Relaxed structures: HgZn3Te4

In HgZn3Te4, one Te atom in 16 (next to 2 Hg and 2 Zn) was replaced by As or Br. All runs used one cell of 32 atoms, in which the atoms and the lattice relaxed.

HgZn3Te4 (Pmm2), relaxed in r2SCAN:
{"group": "Pmm2", "cell": {"a": 4.391, "b": 8.801, "c": 6.236}, "sites": [["Hg", "1c", 0.5, 0, 0.0026], ["Te", "1a", 0, 0, 0.719], ["Te", "1b", 0, 0.5, 0.7577], ["Te", "2h", 0.5, 0.2632, 0.2603], ["Zn", "1d", 0.5, 0.5, 0.9996], ["Zn", "2g", 0, 0.2582, 0.5003]]}

As substituting for Te (next to 2 Hg and 2 Zn) in HgZn3Te4 (Pmm2), 1 in 16, relaxed in r2SCAN:
{"group": "Fmm2", "cell": {"a": 17.448, "b": 17.465, "c": 12.442}, "sites": [["As", "4a", 0, 0, 0.1492], ["Hg", "8d", 0.1087, 0, 0.0119], ["Hg", "8d", 0.126, 0, 0.4966], ["Te", "4a", 0, 0, 0.6392], ["Te", "8b", 0.25, 0.25, 0.121], ["Te", "8c", 0, 0.2485, 0.1209], ["Te", "8d", 0.2479, 0, 0.1369], ["Te", "16e", 0.1243, 0.1319, 0.368], ["Te", "16e", 0.1248, 0.1288, 0.8712], ["Zn", "8c", 0, 0.1216, 0.2425], ["Zn", "8c", 0, 0.1302, 0.7501], ["Zn", "16e", 0.1248, 0.249, 0.999], ["Zn", "16e", 0.2494, 0.1277, 0.7497]]}

As substituting for Te (next to 2 Hg and 2 Zn) in HgZn3Te4 (Pmm2), 1 in 16, relaxed in PBEsol:
{"group": "Fmm2", "cell": {"a": 17.305, "b": 17.322, "c": 12.339}, "sites": [["As", "4a", 0, 0, 0.1482], ["Hg", "8d", 0.1099, 0, 0.0113], ["Hg", "8d", 0.1259, 0, 0.4968], ["Te", "4a", 0, 0, 0.6391], ["Te", "8b", 0.25, 0.25, 0.1211], ["Te", "8c", 0, 0.2484, 0.121], ["Te", "8d", 0.2478, 0, 0.1367], ["Te", "16e", 0.1242, 0.1318, 0.3681], ["Te", "16e", 0.1247, 0.1287, 0.8714], ["Zn", "8c", 0, 0.1217, 0.2425], ["Zn", "8c", 0, 0.1302, 0.75], ["Zn", "16e", 0.1248, 0.2491, 0.9991], ["Zn", "16e", 0.2494, 0.1277, 0.7499]]}

Br substituting for Te (next to 2 Hg and 2 Zn) in HgZn3Te4 (Pmm2), 1 in 16, relaxed in r2SCAN:
{"group": "Fmm2", "cell": {"a": 17.48, "b": 17.616, "c": 12.636}, "sites": [["Br", "4a", 0, 0, 0.1554], ["Hg", "8d", 0.1272, 0, 0.5021], ["Hg", "8d", 0.1389, 0, 0.9834], ["Te", "4a", 0, 0, 0.6414], ["Te", "8b", 0.25, 0.25, 0.12], ["Te", "8c", 0, 0.247, 0.1217], ["Te", "8d", 0.2475, 0, 0.1467], ["Te", "16e", 0.1242, 0.1353, 0.8669], ["Te", "16e", 0.1254, 0.1312, 0.3708], ["Zn", "8c", 0, 0.1296, 0.2554], ["Zn", "8c", 0, 0.1301, 0.7464], ["Zn", "16e", 0.1244, 0.2493, 0.5004], ["Zn", "16e", 0.2494, 0.1313, 0.2499]]}

Br substituting for Te (next to 2 Hg and 2 Zn) in HgZn3Te4 (Pmm2), 1 in 16, relaxed in PBEsol:
{"group": "Fmm2", "cell": {"a": 17.334, "b": 17.538, "c": 12.477}, "sites": [["Br", "4a", 0, 0, 0.1501], ["Hg", "8d", 0.1275, 0, 0.5017], ["Hg", "8d", 0.1384, 0, 0.984], ["Te", "4a", 0, 0, 0.6403], ["Te", "8b", 0.25, 0.25, 0.1204], ["Te", "8c", 0, 0.2473, 0.1223], ["Te", "8d", 0.2474, 0, 0.1458], ["Te", "16e", 0.124, 0.1344, 0.8685], ["Te", "16e", 0.1252, 0.1306, 0.3714], ["Zn", "8c", 0, 0.1284, 0.2533], ["Zn", "8c", 0, 0.1297, 0.7462], ["Zn", "16e", 0.1244, 0.249, 0.5006], ["Zn", "16e", 0.2495, 0.1311, 0.25]]}
